Relaxed structures from a DFT study of S on Te's site in As2Te3 (C2/m)

They can include metastable forms and reference structures, such as a clean host or a free molecule. Learned potentials proposed many of the starting structures, and made any amorphous part.

A periodic cell (As40STe59, charge +2), relaxed in r2SCAN+rVV10:
100
Lattice="-14.6132 0 -0.0479 -6.4507 10.0542 -9.9761 -6.4507 -10.0542 -9.9761" pbc="T T T"
Te -14.842 0.055 -19.565
As -17.412 0 -18.532
Te -12.129 2.073 -17.157
Te -19.997 0.016 -17.097
Te -12.639 -1.989 -16.999
Te -16.464 -2.011 -16.592
Te -16.443 2.009 -16.617
S -23.785 -0.16 -16.362
As -11.639 -4.039 -15.6
As -18.927 -2.018 -15.626
As -18.883 2.007 -15.576
As -11.178 -0.12 -15.421
As -11.435 4.224 -15.326
As -22.553 -1.928 -14.551
As -15.097 -4.037 -14.36
As -15.122 -0.03 -14.405
As -22.462 1.893 -14.43
As -15.114 4.019 -14.4
Te -10.272 6.046 -13.387
Te -10.258 -6.024 -13.328
Te -17.542 -4.031 -13.304
Te -10.327 -2.035 -13.35
Te -17.559 -0.012 -13.338
Te -10.267 2 -13.279
Te -17.552 4.025 -13.345
Te -21.402 -3.95 -12.963
Te -21.367 3.919 -13.021
Te -21.371 -0.074 -12.928
Te -14.027 1.995 -12.916
Te -14.053 -6.045 -12.838
Te -14.034 -2 -12.847
Te -14 5.996 -12.847
As -16.626 1.997 -11.467
As -9.38 -8.021 -11.389
As -16.619 -5.963 -11.418
As -16.602 -1.973 -11.402
As -9.333 -0.014 -11.371
As -9.305 4.004 -11.377
As -16.558 5.971 -11.388
As -9.286 -4.063 -11.345
As -9.204 8.138 -11.302
Te -19.251 -5.895 -10.504
Te -19.173 2.014 -10.399
Te -11.915 -8.038 -10.295
Te -11.872 -4.018 -10.292
Te -19.163 -2.021 -10.31
Te -11.869 0.007 -10.272
Te -11.842 4.017 -10.299
Te -19.147 6.03 -10.33
Te -11.833 8.052 -10.32
Te -15.646 -3.985 -9.663
Te -15.663 0.026 -9.674
Te -8.351 2.002 -9.68
Te -15.652 3.99 -9.673
Te -15.68 8.034 -9.698
Te -8.381 -6.025 -9.621
Te -8.358 -2.028 -9.639
Te -8.323 6.047 -9.634
Te -15.92 -8.062 -9.508
As -18.606 -8.14 -9.295
As -10.919 -6.019 -8.572
As -10.912 -2.019 -8.575
As -18.207 0.057 -8.621
As -18.206 3.957 -8.623
As -10.887 6.052 -8.6
As -18.221 7.905 -8.606
As -18.149 -3.851 -8.532
As -10.883 2.01 -8.547
Te -6.222 3.997 -7.154
Te -13.507 6.027 -7.155
Te -13.533 -6.047 -7.134
Te -13.505 -1.987 -7.113
Te -6.219 0.036 -7.128
Te -13.461 2.014 -7.096
Te -6.164 -3.965 -6.98
Te -17.288 -1.952 -6.69
Te -17.309 2.016 -6.684
Te -17.349 6.071 -6.745
Te -10.013 -4.022 -6.612
Te -9.937 -0.004 -6.619
Te -9.947 4.04 -6.617
Te -17.183 -6.001 -6.48
As -12.477 -4.022 -5.641
As -5.13 -1.914 -5.578
As -12.375 0.015 -5.572
As -5.142 2.035 -5.61
As -12.398 4.034 -5.603
As -16.092 -4.289 -4.659
As -8.671 2.015 -4.459
As -8.585 -2.028 -4.408
As -15.965 4.047 -4.402
As -15.819 0.059 -4.283
Te -11.039 -2.032 -3.404
Te -11.093 2.026 -3.434
Te -3.712 0.018 -3.334
Te -14.761 -1.904 -2.788
Te -7.65 0.01 -2.831
Te -14.864 2.128 -2.841
As -10.257 -0.11 -1.556
Te -13.02 -0.203 -0.787

A periodic cell (As40STe59, charge -2), relaxed in r2SCAN+rVV10:
100
Lattice="-14.6132 0 -0.0479 -6.4507 10.0542 -9.9761 -6.4507 -10.0542 -9.9761" pbc="T T T"
Te -14.825 -0.001 -19.687
As -17.381 -0.009 -18.593
Te -12.708 2.024 -17.152
Te -12.691 -2.017 -17.133
Te -19.97 -0.007 -17.115
S -23.904 0 -16.998
Te -16.409 -1.982 -16.653
Te -16.43 1.989 -16.646
As -18.838 -2.01 -15.605
As -18.871 2.016 -15.626
As -11.574 3.981 -15.578
As -11.534 -3.975 -15.549
As -12.18 0.008 -15.462
As -14.58 0.001 -14.536
As -15.162 4.024 -14.454
As -15.119 -4.026 -14.427
As -22.406 -1.985 -14.389
As -22.429 1.988 -14.395
Te -10.261 -5.995 -13.375
Te -17.552 -4.005 -13.396
Te -17.58 4.004 -13.387
Te -10.28 5.995 -13.359
Te -10.24 -1.958 -13.336
Te -17.601 0.003 -13.296
Te -10.257 1.964 -13.321
Te -14.015 -6.027 -12.919
Te -21.334 -3.973 -12.934
Te -13.98 -2.033 -12.873
Te -13.997 2.042 -12.884
Te -21.352 3.97 -12.942
Te -14.042 6.016 -12.931
Te -21.353 0.004 -12.802
As -16.681 -1.899 -11.561
As -16.684 1.918 -11.562
As -9.316 -8.045 -11.437
As -16.639 -6.047 -11.353
As -9.357 -3.974 -11.419
As -9.291 0.012 -11.409
As -9.363 3.98 -11.417
As -16.65 6.036 -11.362
As -9.318 8.025 -11.443
Te -11.862 -8.036 -10.35
Te -19.17 -6.019 -10.341
Te -11.869 -4.022 -10.33
Te -19.159 -2.03 -10.284
Te -11.884 0.006 -10.296
Te -19.162 2.032 -10.27
Te -11.874 4.027 -10.314
Te -19.179 6.012 -10.334
Te -11.862 8.026 -10.345
Te -15.643 -8.081 -9.726
Te -8.354 -6.015 -9.705
Te -15.648 -4.074 -9.683
Te -15.66 0.004 -9.739
Te -15.646 4.077 -9.686
Te -8.343 6.019 -9.707
Te -15.643 8.074 -9.732
Te -8.367 -2.013 -9.641
Te -8.363 2.018 -9.641
As -18.187 -4.073 -8.672
As -18.185 4.079 -8.658
As -10.864 -6.055 -8.599
As -10.913 -1.981 -8.597
As -18.169 0.006 -8.625
As -10.91 1.999 -8.584
As -10.853 6.055 -8.584
As -18.115 -8.309 -8.437
As -18.116 8.307 -8.425
Te -13.519 -6.045 -7.159
Te -6.19 -4.05 -7.094
Te -13.521 -2.008 -7.111
Te -6.176 0.004 -7.072
Te -13.505 2.029 -7.097
Te -6.164 4.058 -7.075
Te -13.487 6.05 -7.132
Te -9.984 0.001 -6.658
Te -17.274 -6.135 -6.611
Te -9.984 -4.039 -6.629
Te -17.243 -2.035 -6.622
Te -17.23 2.027 -6.629
Te -9.951 4.037 -6.641
Te -17.251 6.136 -6.623
As -12.441 -4.032 -5.626
As -5.09 -2.03 -5.587
As -12.406 0.007 -5.573
As -5.07 2.034 -5.577
As -12.392 4.041 -5.599
As -16.019 -4.059 -4.507
As -16.019 -0.008 -4.534
As -15.989 4.049 -4.497
As -8.692 -2.032 -4.436
As -8.675 2.02 -4.43
Te -11.142 -2.023 -3.418
Te -3.816 -0.006 -3.376
Te -11.13 2.022 -3.427
Te -14.909 -2.045 -2.996
Te -14.9 2.03 -2.993
Te -7.588 -0.008 -2.941
As -10.192 -0.013 -1.46
Te -12.729 -0.004 -0.38

A periodic cell (As40STe59, charge -1, atomic moments summing to 0.6 μB), relaxed in r2SCAN+rVV10:
100
Lattice="-14.6132 0 -0.0479 -6.4507 10.0542 -9.9761 -6.4507 -10.0542 -9.9761" pbc="T T T"
Te -14.786 0 -19.703
As -17.324 -0.003 -18.565
Te -12.704 -2.02 -17.17
Te -12.712 2.023 -17.177
Te -19.899 0 -17.063
S -23.911 0.002 -16.967
Te -16.34 -2.004 -16.621
Te -16.348 2.005 -16.62
As -11.538 -3.979 -15.566
As -18.774 -2.005 -15.564
As -18.788 2.01 -15.574
As -11.553 3.984 -15.574
As -12.367 0.002 -15.507
As -14.926 -0.001 -14.463
As -15.092 -4.052 -14.412
As -22.37 -1.992 -14.415
As -22.379 1.987 -14.421
As -15.101 4.048 -14.421
Te -10.249 -5.998 -13.386
Te -17.526 -4.044 -13.383
Te -10.208 -1.951 -13.369
Te -10.216 1.951 -13.366
Te -17.529 4.044 -13.379
Te -10.261 6.001 -13.383
Te -17.579 0.002 -13.342
Te -21.322 3.978 -12.956
Te -13.985 -6.048 -12.89
Te -21.314 -3.981 -12.946
Te -13.993 -2.035 -12.893
Te -13.999 2.037 -12.893
Te -13.991 6.047 -12.897
Te -21.297 0.001 -12.847
As -16.624 -1.996 -11.478
As -16.625 2.001 -11.477
As -9.331 3.971 -11.455
As -9.294 -8.037 -11.437
As -16.645 -6.081 -11.38
As -9.329 -3.973 -11.449
As -9.285 0.003 -11.42
As -16.646 6.072 -11.381
As -9.295 8.029 -11.442
Te -19.163 -6.039 -10.354
Te -19.165 6.036 -10.353
Te -11.829 -8.046 -10.322
Te -11.843 -4.024 -10.337
Te -19.138 -2.017 -10.313
Te -11.841 0 -10.337
Te -19.138 2.02 -10.31
Te -11.844 4.023 -10.334
Te -11.829 8.042 -10.324
Te -15.63 -8.075 -9.691
Te -8.329 -6.001 -9.726
Te -15.651 -4.045 -9.708
Te -8.335 -2.012 -9.669
Te -15.637 0.001 -9.73
Te -8.335 2.021 -9.671
Te -15.648 4.05 -9.703
Te -8.324 6.004 -9.732
Te -15.629 8.076 -9.693
As -18.202 -4.087 -8.672
As -18.2 4.092 -8.667
As -10.844 -6.021 -8.614
As -10.867 -1.988 -8.601
As -18.154 0.005 -8.61
As -10.868 1.997 -8.597
As -10.84 6.022 -8.614
As -18.093 -8.308 -8.434
As -18.09 8.317 -8.424
Te -13.494 -2.012 -7.155
Te -13.492 2.021 -7.15
Te -13.465 -6.044 -7.13
Te -6.165 -4.05 -7.094
Te -6.153 0.005 -7.094
Te -6.158 4.056 -7.09
Te -13.453 6.051 -7.122
Te -9.97 0.001 -6.673
Te -9.943 4.016 -6.652
Te -17.261 -6.113 -6.637
Te -9.95 -4.014 -6.65
Te -17.233 -2.027 -6.649
Te -17.228 2.03 -6.65
Te -17.25 6.114 -6.641
As -12.403 -4.021 -5.638
As -5.066 -2.021 -5.589
As -12.416 0.005 -5.642
As -5.059 2.029 -5.586
As -12.391 4.028 -5.63
As -15.987 -4.051 -4.509
As -16 -0.004 -4.532
As -15.971 4.045 -4.503
As -8.628 -2.014 -4.411
As -8.625 2.012 -4.406
Te -11.084 -2.004 -3.403
Te -3.8 0 -3.388
Te -11.083 2.002 -3.407
Te -14.888 -2.036 -3.008
Te -14.883 2.027 -3.002
Te -7.542 -0.002 -2.902
As -10.167 -0.007 -1.46
Te -12.696 -0.002 -0.388

A periodic cell (As40STe59), relaxed in r2SCAN+rVV10:
100
Lattice="-14.6132 0 -0.0479 -6.4507 10.0542 -9.9761 -6.4507 -10.0542 -9.9761" pbc="T T T"
Te -14.825 -0.006 -19.65
As -17.365 0.003 -18.568
Te -12.653 -2.024 -17.135
Te -19.976 0.007 -17.094
Te -12.65 2.028 -17.145
S -24.062 -0.005 -16.799
Te -16.438 -2.01 -16.627
Te -16.434 1.998 -16.623
As -11.411 0.003 -15.715
As -11.578 -4 -15.6
As -18.877 -1.999 -15.611
As -18.873 2.018 -15.613
As -11.583 4.011 -15.604
As -15.085 -4.038 -14.358
As -22.369 -2.002 -14.376
As -15.09 -0.012 -14.366
As -22.38 1.971 -14.377
As -15.097 4.011 -14.364
Te -10.241 -6.022 -13.33
Te -17.52 -4.029 -13.328
Te -10.2 -1.987 -13.341
Te -17.523 0.001 -13.331
Te -10.211 1.979 -13.335
Te -17.526 4.028 -13.32
Te -10.249 6.012 -13.332
Te -14.006 -6.048 -12.857
Te -21.321 -4.008 -12.919
Te -13.992 -2.021 -12.867
Te -14 1.998 -12.867
Te -21.341 3.981 -12.922
Te -14.01 6.017 -12.864
Te -21.302 -0.011 -12.826
As -9.327 -8.053 -11.398
As -16.603 -6.066 -11.401
As -9.321 -4.024 -11.394
As -16.599 -2.032 -11.407
As -9.308 -0.014 -11.385
As -16.598 2.004 -11.405
As -9.326 3.988 -11.395
As -16.608 6.035 -11.396
As -9.326 8.017 -11.402
Te -11.865 -8.042 -10.319
Te -19.149 -6.069 -10.312
Te -11.847 -4.017 -10.315
Te -19.14 -2.035 -10.329
Te -11.848 -0.004 -10.305
Te -19.143 2.031 -10.325
Te -11.855 4.006 -10.313
Te -19.145 6.07 -10.298
Te -11.864 8.029 -10.315
Te -15.662 -8.071 -9.67
Te -8.354 -6.026 -9.684
Te -15.639 -4.043 -9.672
Te -8.341 -2.019 -9.652
Te -15.639 -0.001 -9.671
Te -15.637 4.035 -9.67
Te -8.35 6.013 -9.686
Te -15.661 8.07 -9.666
Te -8.343 2.011 -9.649
As -18.231 -8.078 -8.615
As -10.891 -6.025 -8.585
As -18.174 -4.033 -8.588
As -10.877 -1.998 -8.577
As -18.185 0.012 -8.618
As -10.88 2.015 -8.578
As -18.17 4.055 -8.586
As -10.886 6.035 -8.586
As -18.222 8.097 -8.6
Te -13.494 -6.027 -7.142
Te -6.183 -4.017 -7.122
Te -13.49 -2.007 -7.134
Te -6.182 0.006 -7.115
Te -13.489 2.019 -7.134
Te -6.179 4.022 -7.118
Te -13.49 6.04 -7.141
Te -17.293 -6.086 -6.666
Te -17.278 -2.02 -6.663
Te -17.276 2.012 -6.665
Te -17.288 6.077 -6.661
Te -9.97 -4.034 -6.642
Te -9.967 -0.004 -6.642
Te -9.967 4.023 -6.646
As -12.409 -4.014 -5.629
As -5.108 -2.008 -5.604
As -12.408 0.008 -5.627
As -5.106 2.02 -5.601
As -12.407 4.031 -5.63
As -15.991 -4.045 -4.459
As -8.642 -2.028 -4.393
As -15.96 -0.016 -4.424
As -8.639 1.998 -4.39
As -15.98 4.014 -4.448
Te -11.08 -2.017 -3.375
Te -3.784 -0.004 -3.352
Te -11.078 2.011 -3.378
Te -14.89 -2.046 -2.931
Te -7.57 -0.015 -2.876
Te -14.888 2.015 -2.923
As -10.161 -0.013 -1.429
Te -12.733 -0.007 -0.391

A periodic cell (As20STe29, charge -2), relaxed in r2SCAN+rVV10:
50
Lattice="-0.8559 0 9.9521 7.3066 -10.0542 0.0239 7.3066 10.0542 0.0239" pbc="T T T"
Te 5.474 2.056 0.239
Te 5.404 5.949 0.232
Te 12.804 0.039 0.377
Te 5.325 -6.005 0.51
Te 5.248 -1.954 0.614
As 2.917 2.172 1.267
As 10.21 -4.02 1.394
As 10.255 0.036 1.487
As 10.037 4.111 1.479
As 2.39 -1.778 1.77
Te 7.115 7.946 2.638
Te 7.573 -4.117 2.842
Te 7.656 0.008 2.796
Te 7.435 3.831 2.788
Te 7.842 -8.291 2.988
Te 3.851 4.041 3.283
Te 11.012 -2.026 3.407
Te 11.071 2.07 3.371
Te 3.323 -3.945 3.536
S 4.362 0.363 3.615
As 2.231 -0.198 3.921
As 8.072 6.016 4.169
As 8.551 -2.092 4.264
As 8.773 -6.16 4.388
As 8.676 1.939 4.369
As 5.062 1.733 5.44
As 5.269 -2.116 5.85
As 12.534 0.094 5.783
As 5.328 6.064 5.764
As 5.405 -5.971 5.895
Te 2.668 1.918 6.461
Te 10.106 -3.998 6.572
Te 10.062 0.052 6.635
Te 10.204 4.095 6.643
Te 2.778 -2.066 6.701
Te 6.246 -0.045 7.144
Te 6.311 4.105 7.239
Te 6.288 8.146 7.174
Te 6.316 -8.021 7.336
Te 6.388 -4.015 7.431
As 3.71 3.977 8.338
As 10.851 2.151 8.628
As 10.956 -1.975 8.673
As 3.582 -0.151 8.727
As 3.52 -3.908 8.826
Te 8.371 -6.046 9.598
Te 1.001 0.023 9.638
Te 8.404 -1.964 9.661
Te 8.334 2.031 9.674
Te 8.269 6.059 9.675

A periodic cell (As20STe29, charge -2), relaxed in r2SCAN+rVV10:
50
Lattice="-0.8559 0 9.9521 7.3066 -10.0542 0.0239 7.3066 10.0542 0.0239" pbc="T T T"
Te 12.852 -0.003 0.293
Te 5.415 -5.964 0.361
Te 5.406 -1.974 0.38
Te 5.413 1.959 0.396
Te 5.442 5.942 0.389
As 10.238 -4.107 1.29
As 2.868 -2.048 1.273
As 2.874 2.059 1.281
As 10.217 4.104 1.275
As 10.386 -0.026 1.462
Te 7.225 -8.024 2.661
Te 7.23 8.027 2.686
Te 7.446 -3.953 2.822
Te 7.676 -0.009 2.802
Te 7.457 3.939 2.85
Te 3.571 -3.925 3.456
Te 11.121 -2.062 3.472
Te 11.138 2.034 3.473
Te 3.555 3.914 3.463
S 3.956 -0.022 3.919
As 8.33 -6.078 4.172
As 8.351 6.071 4.189
As 8.624 -1.998 4.307
As 8.642 1.975 4.316
As 0.1 0.01 4.357
As 4.826 1.653 5.232
As 4.827 -1.716 5.255
As 12.302 0.015 5.287
As 5.271 -5.969 5.733
As 5.362 5.956 5.766
Te 10.171 -4.097 6.641
Te 10.097 4.075 6.647
Te 2.624 -1.994 6.688
Te 2.645 1.99 6.683
Te 9.661 -0.018 6.949
Te 6.13 -8.135 7
Te 6.066 -0.016 6.979
Te 6.164 8.14 7.025
Te 6.256 -3.989 7.216
Te 6.304 3.958 7.247
As 10.955 -1.946 8.448
As 3.584 0.004 8.427
As 3.816 -3.948 8.476
As 10.925 1.937 8.454
As 3.85 3.948 8.489
Te 1.025 0 9.529
Te 8.393 -6.093 9.632
Te 8.369 6.095 9.64
Te 8.457 -2.034 9.699
Te 8.439 2.007 9.711

A periodic cell (As20STe29, charge -2), relaxed in r2SCAN+rVV10:
50
Lattice="-0.8559 0 9.9521 7.3066 -10.0542 0.0239 7.3066 10.0542 0.0239" pbc="T T T"
Te 12.88 -0.012 0.283
Te 5.432 -5.952 0.38
Te 5.396 -1.963 0.404
Te 5.39 1.956 0.413
Te 5.436 5.929 0.384
As 10.221 -4.12 1.256
As 2.855 -2.058 1.285
As 2.854 2.064 1.288
As 10.223 4.111 1.256
As 10.412 -0.019 1.435
Te 7.193 -8.023 2.651
Te 7.201 8.011 2.659
Te 7.426 -3.939 2.81
Te 7.664 -0.006 2.789
Te 7.441 3.917 2.84
Te 3.54 -3.926 3.478
Te 11.118 -2.065 3.484
Te 11.134 2.039 3.494
Te 3.517 3.91 3.475
S 3.941 -0.016 3.935
As 8.285 -6.072 4.162
As 8.306 6.063 4.172
As 8.605 -1.986 4.299
As 0.027 -0.004 4.339
As 8.622 1.957 4.317
As 4.822 -1.701 5.249
As 12.208 0.003 5.216
As 4.815 1.67 5.243
As 5.347 -5.95 5.757
As 5.386 5.943 5.766
Te 10.188 -4.105 6.628
Te 10.158 4.083 6.642
Te 2.631 -1.997 6.7
Te 2.627 1.98 6.692
Te 6.151 -8.15 6.982
Te 6.053 -0.004 6.981
Te 9.645 -0.017 6.974
Te 6.175 8.134 7.006
Te 6.289 -3.955 7.253
Te 6.3 3.938 7.258
As 10.994 -1.964 8.435
As 3.572 0.001 8.447
As 10.964 1.948 8.426
As 3.837 -3.936 8.487
As 3.834 3.933 8.477
Te 1.012 -0.01 9.535
Te 8.37 -6.101 9.621
Te 8.371 6.092 9.633
Te 8.476 -2.025 9.679
Te 8.47 2.006 9.689

A periodic cell (As20STe29), relaxed in HSE06:
50
Lattice="-0.8559 0 9.9521 7.3066 -10.0542 0.0239 7.3066 10.0542 0.0239" pbc="T T T"
Te 5.384 -6.001 0.346
Te 5.386 6.002 0.347
Te 5.355 -1.99 0.38
Te 12.717 -0.001 0.35
Te 5.357 1.991 0.38
As 2.818 -1.983 1.396
As 10.225 -0.004 1.423
As 2.819 1.982 1.394
As 10.219 -4.045 1.46
As 10.217 4.04 1.461
Te 7.463 -8.014 2.688
Te 7.513 -3.998 2.737
Te 7.549 -0.001 2.746
Te 7.515 3.996 2.742
Te 7.464 8.012 2.692
S 3.291 0 3.204
Te 3.631 -3.976 3.385
Te 10.989 -2.033 3.404
Te 10.99 2.028 3.405
Te 3.627 3.975 3.384
As 1.286 0 4.069
As 8.465 -6.039 4.192
As 8.531 -2.006 4.221
As 8.533 2 4.223
As 8.469 6.036 4.196
As 5.264 -6.009 5.781
As 5.313 -1.999 5.826
As 12.527 0.001 5.786
As 5.32 1.998 5.828
As 5.272 6.008 5.785
Te 10.123 -4.056 6.644
Te 2.844 -1.994 6.587
Te 2.849 1.997 6.583
Te 10.115 4.055 6.644
Te 10.085 -0.001 6.654
Te 6.257 -8.041 7.21
Te 6.259 8.043 7.212
Te 6.288 -4.021 7.288
Te 6.285 -0.002 7.337
Te 6.294 4.019 7.293
As 3.576 -3.994 8.585
As 10.892 -2.032 8.599
As 3.577 -0.001 8.587
As 10.892 2.03 8.601
As 3.58 3.992 8.584
Te 1.05 -0.001 9.587
Te 8.381 -6.063 9.662
Te 8.413 -2.024 9.683
Te 8.412 2.02 9.685
Te 8.378 6.06 9.665

A periodic cell (As20STe29, charge -1, net moment 1 μB), relaxed in HSE06:
50
Lattice="-0.8559 0 9.9521 7.3066 -10.0542 0.0239 7.3066 10.0542 0.0239" pbc="T T T"
Te 5.405 -5.952 0.302
Te 12.815 -0.001 0.271
Te 5.407 5.955 0.302
Te 5.373 -1.971 0.38
Te 5.371 1.977 0.379
As 10.211 -4.115 1.296
As 10.209 4.115 1.299
As 10.4 -0.004 1.488
As 2.948 -1.723 1.598
As 2.946 1.73 1.593
Te 7.401 -8.052 2.742
Te 7.404 8.054 2.747
Te 7.597 -3.989 2.833
Te 7.731 0 2.845
Te 7.602 3.99 2.842
S 3.475 0.005 3.043
Te 3.682 -3.895 3.423
Te 11.19 -2.032 3.412
Te 11.193 2.03 3.419
Te 3.675 3.896 3.421
As 8.519 -6.068 4.231
As 8.528 6.069 4.237
As 8.742 -2.017 4.296
As 8.745 2.012 4.302
As 0.374 0.003 4.39
As 12.466 0.007 5.523
As 5.233 -5.948 5.702
As 5.245 5.953 5.707
As 5.249 -1.994 5.779
As 5.254 1.995 5.78
Te 10.114 -4.059 6.596
Te 2.781 -1.972 6.614
Te 2.785 1.974 6.612
Te 10.105 4.061 6.601
Te 9.946 0.001 6.745
Te 6.233 -8.05 7.021
Te 6.236 8.057 7.024
Te 6.283 -3.977 7.234
Te 6.288 3.977 7.238
Te 6.23 0 7.288
As 10.924 -2.001 8.499
As 10.919 2.004 8.501
As 3.563 -3.917 8.62
As 3.538 0 8.563
As 3.564 3.92 8.615
Te 8.373 -6.034 9.629
Te 1.044 -0.001 9.6
Te 8.372 6.035 9.636
Te 8.495 -2 9.711
Te 8.493 2.002 9.713

A periodic cell (As20STe29, charge -2), relaxed in HSE06:
50
Lattice="-0.8559 0 9.9521 7.3066 -10.0542 0.0239 7.3066 10.0542 0.0239" pbc="T T T"
Te 12.863 0.001 0.232
Te 5.451 -5.905 0.337
Te 5.452 5.908 0.335
Te 5.379 -1.938 0.374
Te 5.376 1.945 0.374
As 10.265 -4.107 1.303
As 10.263 4.108 1.305
As 10.437 -0.002 1.407
As 2.947 -1.718 1.601
As 2.944 1.724 1.597
Te 7.421 -8 2.743
Te 7.427 8.005 2.746
Te 7.644 -3.961 2.922
Te 7.81 -0.001 2.915
Te 7.645 3.963 2.925
S 3.498 0.004 3.026
Te 11.325 -2.041 3.411
Te 11.324 2.042 3.417
Te 3.735 -3.875 3.46
Te 3.731 3.875 3.46
As 8.568 -6.075 4.262
As 8.878 -2.006 4.349
As 8.573 6.076 4.266
As 0.229 0.004 4.403
As 8.875 2.004 4.352
As 12.433 0.004 5.25
As 5.189 -5.95 5.657
As 5.092 -2.002 5.743
As 5.091 2.001 5.742
As 5.196 5.953 5.658
Te 10.081 -4.04 6.611
Te 10.075 4.043 6.614
Te 2.658 -1.984 6.675
Te 2.657 1.986 6.675
Te 6.194 -8.057 6.934
Te 9.726 0 6.908
Te 6.198 8.059 6.935
Te 6.225 -3.938 7.18
Te 6.226 3.939 7.179
Te 6.065 0 7.263
As 10.957 -1.922 8.392
As 10.95 1.925 8.39
As 3.504 0 8.517
As 3.605 -3.912 8.675
As 3.604 3.914 8.67
Te 8.389 -5.998 9.665
Te 8.556 -2.016 9.732
Te 1.003 -0.001 9.656
Te 8.553 2.016 9.734
Te 8.39 5.999 9.672

A periodic cell (As20STe29, charge +2), relaxed in HSE06:
50
Lattice="-0.8559 0 9.9521 7.3066 -10.0542 0.0239 7.3066 10.0542 0.0239" pbc="T T T"
Te 5.272 -2.037 0.262
Te 5.358 6.114 0.299
Te 5.353 -6.064 0.412
Te 12.663 0.139 0.433
As 2.2 1.982 0.56
Te 4.767 2.077 0.573
As 10.215 -3.716 1.449
As 2.814 -2.295 1.376
As 10.101 0.125 1.414
As 10.088 3.934 1.352
Te 7.462 0.024 2.733
Te 7.397 4.008 2.712
Te 8.379 -7.982 2.865
Te 7.63 -3.987 3.069
Te 7.594 8.121 3.085
Te 3.605 -4.03 3.27
Te 10.995 -1.909 3.322
Te 10.817 2.043 3.42
Te 4.016 4.118 3.567
S 3.828 -0.201 3.781
As 8.351 2.038 4.228
As 8.56 -1.872 4.295
As 8.454 5.968 4.268
As 1.751 -0.137 4.57
As 8.93 -5.743 4.653
As 4.893 -1.761 5.345
As 5.066 5.686 5.455
As 5.014 1.949 5.71
As 5.342 -6.02 5.776
As 12.706 0.11 5.853
Te 10.022 -3.964 6.577
Te 2.591 -2.075 6.583
Te 10.213 0.065 6.611
Te 2.579 2.041 6.633
Te 10.157 4.033 6.568
Te 6.162 -3.951 7.195
Te 5.924 -0.078 7.171
Te 6.058 3.9 7.181
Te 6.279 -7.961 7.349
Te 6.272 8.103 7.284
As 3.282 -0.178 8.434
As 10.89 2.048 8.544
As 3.743 -4.169 8.591
As 3.443 4.131 8.598
As 11.031 -1.781 8.661
Te 0.552 -0.332 9.141
Te 8.092 -5.746 9.407
Te 8.391 -1.928 9.646
Te 8.348 2.027 9.56
Te 8.323 5.968 9.632

A periodic cell (As20STe29), relaxed in DD-RSH-CAM:
50
Lattice="-0.8559 0 9.9521 7.3066 -10.0542 0.0239 7.3066 10.0542 0.0239" pbc="T T T"
Te 5.389 -5.991 0.354
Te 5.358 -1.993 0.39
Te 12.732 0 0.367
Te 5.361 1.994 0.391
Te 5.392 5.992 0.355
As 2.801 -1.982 1.406
As 10.212 -0.004 1.427
As 2.803 1.982 1.404
As 10.203 -4.045 1.468
As 10.202 4.04 1.468
Te 7.453 -8.019 2.687
Te 7.502 -4 2.734
Te 7.546 0 2.746
Te 7.508 3.997 2.739
Te 7.456 8.017 2.69
S 3.278 0 3.214
Te 3.64 -3.969 3.392
Te 11 -2.032 3.414
Te 10.999 2.028 3.415
Te 3.639 3.967 3.392
As 1.273 0 4.093
As 8.464 -6.04 4.204
As 8.53 -2.007 4.235
As 8.532 2.001 4.239
As 8.467 6.037 4.211
As 5.267 -6.003 5.766
As 5.317 -2.001 5.811
As 12.53 0.001 5.769
As 5.324 2 5.815
As 5.276 6.002 5.772
Te 10.112 -4.057 6.635
Te 2.837 -1.987 6.573
Te 10.078 -0.001 6.648
Te 2.841 1.99 6.568
Te 10.105 4.057 6.637
Te 6.261 -8.041 7.21
Te 6.263 8.043 7.212
Te 6.303 -4.019 7.291
Te 6.293 -0.003 7.335
Te 6.313 4.018 7.295
As 3.593 -3.99 8.57
As 10.907 -2.031 8.597
As 3.595 0 8.579
As 10.907 2.03 8.599
As 3.598 3.987 8.568
Te 1.046 0 9.58
Te 8.377 -6.057 9.653
Te 8.403 -2.03 9.671
Te 8.402 2.026 9.675
Te 8.375 6.054 9.655

A periodic cell (As20STe29, charge -1, net moment 1 μB), relaxed in DD-RSH-CAM:
50
Lattice="-0.8559 0 9.9521 7.3066 -10.0542 0.0239 7.3066 10.0542 0.0239" pbc="T T T"
Te 12.852 -0.001 0.248
Te 5.411 -5.951 0.301
Te 5.413 5.956 0.302
Te 5.399 -1.974 0.363
Te 5.395 1.98 0.361
As 10.184 -4.11 1.309
As 10.182 4.106 1.312
As 10.387 -0.004 1.491
As 2.935 -1.706 1.571
As 2.931 1.718 1.568
Te 7.423 -8.036 2.739
Te 7.431 8.037 2.748
Te 7.648 -3.988 2.905
Te 7.806 -0.002 2.922
Te 7.653 3.991 2.913
S 3.488 0.006 3.015
Te 3.756 -3.882 3.416
Te 11.283 -2.048 3.421
Te 11.286 2.045 3.43
Te 3.746 3.884 3.416
As 8.584 -6.08 4.274
As 8.598 6.079 4.282
As 8.842 -2.018 4.392
As 0.317 0.003 4.409
As 8.845 2.014 4.397
As 12.37 0.007 5.457
As 5.157 -5.955 5.649
As 5.199 -2.009 5.72
As 5.21 2.009 5.722
As 5.177 5.961 5.659
Te 10.045 -4.06 6.595
Te 2.728 -1.961 6.613
Te 2.739 1.963 6.611
Te 10.03 4.061 6.6
Te 9.876 0 6.74
Te 6.191 -8.039 6.999
Te 6.198 8.048 7.006
Te 6.237 -3.98 7.199
Te 6.244 3.98 7.207
Te 6.194 0 7.258
As 10.969 -2.012 8.522
As 3.561 -0.001 8.535
As 10.964 2.015 8.525
As 3.559 -3.912 8.611
As 3.559 3.919 8.607
Te 8.337 -6.018 9.623
Te 1.023 0 9.572
Te 8.339 6.018 9.634
Te 8.489 -1.984 9.737
Te 8.486 1.984 9.736
